Relaxed structures: In2NAs

Biaxial strain was applied to In2NAs in the (0001) plane. Positive strain is tensile. Indices refer to the conventional cell of the ordered crystal (P3m1). The atoms and the rest of the lattice relaxed, so that the only stress is the imposed one.

In2NAs (P3m1), relaxed in PBE (Quantum ESPRESSO):
{"group": "P3m1", "cell": {"a": 3.937, "c": 19.811}, "sites": [["As", "1a", 0, 0, 0.3081], ["As", "1c", "2/3", "1/3", 0.1149], ["As", "1c", "2/3", "1/3", 0.7791], ["In", "1a", 0, 0, 0.175], ["In", "1a", 0, 0, 0.5061], ["In", "1a", 0, 0, 0.8406], ["In", "1c", "2/3", "1/3", 0.3692], ["In", "1c", "2/3", "1/3", 0.6423], ["In", "1c", "2/3", "1/3", 0.9782], ["N", "1a", 0, 0, 0.6159], ["N", "1a", 0, 0, 0.951], ["N", "1c", "2/3", "1/3", 0.4794]]}

In2NAs (P3m1), -1.5% biaxial strain in the (0001) plane, relaxed in PBE (Quantum ESPRESSO):
{"group": "P3m1", "cell": {"a": 3.878, "c": 20.028}, "sites": [["As", "1a", 0, 0, 0.3072], ["As", "1c", "2/3", "1/3", 0.114], ["As", "1c", "2/3", "1/3", 0.7784], ["In", "1a", 0, 0, 0.1759], ["In", "1a", 0, 0, 0.5065], ["In", "1a", 0, 0, 0.8417], ["In", "1c", "2/3", "1/3", 0.3699], ["In", "1c", "2/3", "1/3", 0.6428], ["In", "1c", "2/3", "1/3", 0.9788], ["N", "1a", 0, 0, 0.6156], ["N", "1a", 0, 0, 0.9507], ["N", "1c", "2/3", "1/3", 0.4786]]}

In2NAs (P3m1), -0.75% biaxial strain in the (0001) plane, relaxed in PBE (Quantum ESPRESSO):
{"group": "P3m1", "cell": {"a": 3.908, "c": 19.919}, "sites": [["As", "1a", 0, 0, 0.3076], ["As", "1c", "2/3", "1/3", 0.1144], ["As", "1c", "2/3", "1/3", 0.7788], ["In", "1a", 0, 0, 0.1755], ["In", "1a", 0, 0, 0.5063], ["In", "1a", 0, 0, 0.8412], ["In", "1c", "2/3", "1/3", 0.3695], ["In", "1c", "2/3", "1/3", 0.6426], ["In", "1c", "2/3", "1/3", 0.9785], ["N", "1a", 0, 0, 0.6158], ["N", "1a", 0, 0, 0.9509], ["N", "1c", "2/3", "1/3", 0.479]]}

In2NAs (P3m1), +0.75% biaxial strain in the (0001) plane, relaxed in PBE (Quantum ESPRESSO):
{"group": "P3m1", "cell": {"a": 3.967, "c": 19.706}, "sites": [["As", "1a", 0, 0, 0.3087], ["As", "1c", "2/3", "1/3", 0.1153], ["As", "1c", "2/3", "1/3", 0.7795], ["In", "1a", 0, 0, 0.1746], ["In", "1a", 0, 0, 0.5059], ["In", "1a", 0, 0, 0.8401], ["In", "1c", "2/3", "1/3", 0.369], ["In", "1c", "2/3", "1/3", 0.642], ["In", "1c", "2/3", "1/3", 0.978], ["N", "1a", 0, 0, 0.6161], ["N", "1a", 0, 0, 0.951], ["N", "1c", "2/3", "1/3", 0.4799]]}

In2NAs (P3m1), +1.5% biaxial strain in the (0001) plane, relaxed in PBE (Quantum ESPRESSO):
{"group": "P3m1", "cell": {"a": 3.996, "c": 19.602}, "sites": [["As", "1a", 0, 0, 0.3092], ["As", "1c", "2/3", "1/3", 0.1158], ["As", "1c", "2/3", "1/3", 0.7797], ["In", "1a", 0, 0, 0.1742], ["In", "1a", 0, 0, 0.5057], ["In", "1a", 0, 0, 0.8396], ["In", "1c", "2/3", "1/3", 0.3688], ["In", "1c", "2/3", "1/3", 0.6415], ["In", "1c", "2/3", "1/3", 0.9777], ["N", "1a", 0, 0, 0.6162], ["N", "1a", 0, 0, 0.9511], ["N", "1c", "2/3", "1/3", 0.4804]]}

In2NAs (P3m1), +1.5% biaxial strain in the (0001) plane, other dimensions held, relaxed in PBE (Quantum ESPRESSO):
{"group": "P3m1", "cell": {"a": 3.996, "c": 19.811}, "sites": [["As", "1a", 0, 0, 0.3089], ["As", "1c", "2/3", "1/3", 0.1158], ["As", "1c", "2/3", "1/3", 0.7799], ["In", "1a", 0, 0, 0.1745], ["In", "1a", 0, 0, 0.5059], ["In", "1a", 0, 0, 0.84], ["In", "1c", "2/3", "1/3", 0.3689], ["In", "1c", "2/3", "1/3", 0.642], ["In", "1c", "2/3", "1/3", 0.9781], ["N", "1a", 0, 0, 0.6158], ["N", "1a", 0, 0, 0.9508], ["N", "1c", "2/3", "1/3", 0.4796]]}
